Relaxed structures: TaNbN2

In TaNbN2, one N atom in 16 (next to 4 Nb and 2 Ta) was replaced by C, O or S. All runs used one cell of 32 atoms, in which the atoms and the lattice relaxed.

TaNbN2 (Imm2), relaxed in r2SCAN:
{"group": "Imm2", "cell": {"a": 2.945, "b": 11.521, "c": 5.101}, "sites": [["N", "2a", 0, 0, 0.6615], ["N", "2b", 0, 0.5, 0.6718], ["N", "4d", 0, 0.2495, 0.6667], ["Nb", "4d", 0, 0.1245, 0.001], ["Ta", "4d", 0, 0.3745, 0.999]]}

TaNbN2 (Imm2), relaxed in PBE:
{"group": "Imm2", "cell": {"a": 2.956, "b": 11.561, "c": 5.12}, "sites": [["N", "2a", 0, 0, 0.338], ["N", "2b", 0, 0.5, 0.3287], ["N", "4d", 0, 0.2496, 0.3333], ["Nb", "4d", 0, 0.1245, 0.9991], ["Ta", "4d", 0, 0.3745, 0.0009]]}

C substituting for N (next to 4 Nb and 2 Ta) in TaNbN2 (Imm2), 1 in 16, relaxed in r2SCAN:
{"group": "Fmm2", "cell": {"a": 5.899, "b": 23.01, "c": 10.23}, "sites": [["C", "4a", 0, 0, 0.6648], ["N", "4a", 0, 0, 0.1638], ["N", "8b", 0.25, 0.25, 0.414], ["N", "8c", 0, 0.1256, 0.6667], ["N", "8c", 0, 0.1258, 0.1657], ["N", "8c", 0, 0.25, 0.6692], ["N", "8d", 0.2498, 0, 0.9191], ["N", "16e", 0.2485, 0.1252, 0.917], ["Nb", "8c", 0, 0.1877, 0.4995], ["Nb", "8c", 0, 0.1878, 0.9995], ["Nb", "16e", 0.2496, 0.0621, 0.7495], ["Ta", "8c", 0, 0.0624, 0.5009], ["Ta", "8c", 0, 0.0628, 0.0005], ["Ta", "16e", 0.2499, 0.1872, 0.7504]]}

C substituting for N (next to 4 Nb and 2 Ta) in TaNbN2 (Imm2), 1 in 16, relaxed in PBE:
{"group": "Fmm2", "cell": {"a": 5.921, "b": 23.089, "c": 10.266}, "sites": [["C", "4a", 0, 0, 0.6651], ["N", "4a", 0, 0, 0.164], ["N", "8b", 0.25, 0.25, 0.4142], ["N", "8c", 0, 0.1255, 0.6666], ["N", "8c", 0, 0.1257, 0.1657], ["N", "8c", 0, 0.25, 0.669], ["N", "8d", 0.2497, 0, 0.9189], ["N", "16e", 0.2485, 0.1253, 0.917], ["Nb", "8c", 0, 0.1877, 0.4995], ["Nb", "8c", 0, 0.1878, 0.9995], ["Nb", "16e", 0.2496, 0.0621, 0.7495], ["Ta", "8c", 0, 0.0625, 0.5009], ["Ta", "8c", 0, 0.0628, 0.0005], ["Ta", "16e", 0.2499, 0.1872, 0.7505]]}

O substituting for N (next to 4 Nb and 2 Ta) in TaNbN2 (Imm2), 1 in 16, relaxed in r2SCAN:
{"group": "Fmm2", "cell": {"a": 5.887, "b": 23.079, "c": 10.199}, "sites": [["N", "4a", 0, 0, 0.1645], ["N", "8b", 0.25, 0.25, 0.4141], ["N", "8c", 0, 0.125, 0.6667], ["N", "8c", 0, 0.1251, 0.1672], ["N", "8c", 0, 0.25, 0.1691], ["N", "8d", 0.2491, 0, 0.4194], ["N", "16e", 0.2492, 0.1246, 0.4164], ["Nb", "8c", 0, 0.1879, 0.9995], ["Nb", "8c", 0, 0.1879, 0.4996], ["Nb", "16e", 0.2479, 0.0629, 0.2502], ["O", "4a", 0, 0, 0.6637], ["Ta", "8c", 0, 0.0627, 0.0006], ["Ta", "8c", 0, 0.0636, 0.4988], ["Ta", "16e", 0.2499, 0.1874, 0.7504]]}

O substituting for N (next to 4 Nb and 2 Ta) in TaNbN2 (Imm2), 1 in 16, relaxed in PBE:
{"group": "Fmm2", "cell": {"a": 5.911, "b": 23.157, "c": 10.24}, "sites": [["N", "4a", 0, 0, 0.1648], ["N", "8b", 0.25, 0.25, 0.4144], ["N", "8c", 0, 0.125, 0.6667], ["N", "8c", 0, 0.1251, 0.1672], ["N", "8c", 0, 0.25, 0.1689], ["N", "8d", 0.2491, 0, 0.4192], ["N", "16e", 0.2492, 0.1247, 0.4164], ["Nb", "8c", 0, 0.1879, 0.9995], ["Nb", "8c", 0, 0.1879, 0.4996], ["Nb", "16e", 0.2478, 0.0629, 0.2503], ["O", "4a", 0, 0, 0.664], ["Ta", "8c", 0, 0.0628, 0.0006], ["Ta", "8c", 0, 0.0637, 0.4988], ["Ta", "16e", 0.2499, 0.1874, 0.7504]]}

S substituting for N (next to 4 Nb and 2 Ta) in TaNbN2 (Imm2), 1 in 16, relaxed in r2SCAN:
{"group": "Fmm2", "cell": {"a": 5.941, "b": 23.25, "c": 10.29}, "sites": [["N", "4a", 0, 0, 0.8341], ["N", "8b", 0.25, 0.25, 0.0859], ["N", "8c", 0, 0.1267, 0.8343], ["N", "8c", 0, 0.1271, 0.3332], ["N", "8c", 0, 0.2499, 0.8309], ["N", "8d", 0.2473, 0, 0.5819], ["N", "16e", 0.2484, 0.1261, 0.0828], ["Nb", "8c", 0, 0.1882, 0.0006], ["Nb", "8c", 0, 0.1886, 0.5001], ["Nb", "16e", 0.2408, 0.0651, 0.7475], ["S", "4a", 0, 0, 0.3338], ["Ta", "8c", 0, 0.0629, 0.9996], ["Ta", "8c", 0, 0.0656, 0.5061], ["Ta", "16e", 0.2492, 0.1881, 0.2497]]}

S substituting for N (next to 4 Nb and 2 Ta) in TaNbN2 (Imm2), 1 in 16, relaxed in PBE:
{"group": "Fmm2", "cell": {"a": 5.964, "b": 23.327, "c": 10.327}, "sites": [["N", "4a", 0, 0, 0.1661], ["N", "8b", 0.25, 0.25, 0.4143], ["N", "8c", 0, 0.1267, 0.1656], ["N", "8c", 0, 0.127, 0.6667], ["N", "8c", 0, 0.25, 0.1689], ["N", "8d", 0.2473, 0, 0.4179], ["N", "16e", 0.2483, 0.1262, 0.9172], ["Nb", "8c", 0, 0.1883, 0.9994], ["Nb", "8c", 0, 0.1886, 0.4999], ["Nb", "16e", 0.2407, 0.0651, 0.2525], ["S", "4a", 0, 0, 0.6665], ["Ta", "8c", 0, 0.0629, 0.0004], ["Ta", "8c", 0, 0.0656, 0.494], ["Ta", "16e", 0.2492, 0.1881, 0.7502]]}
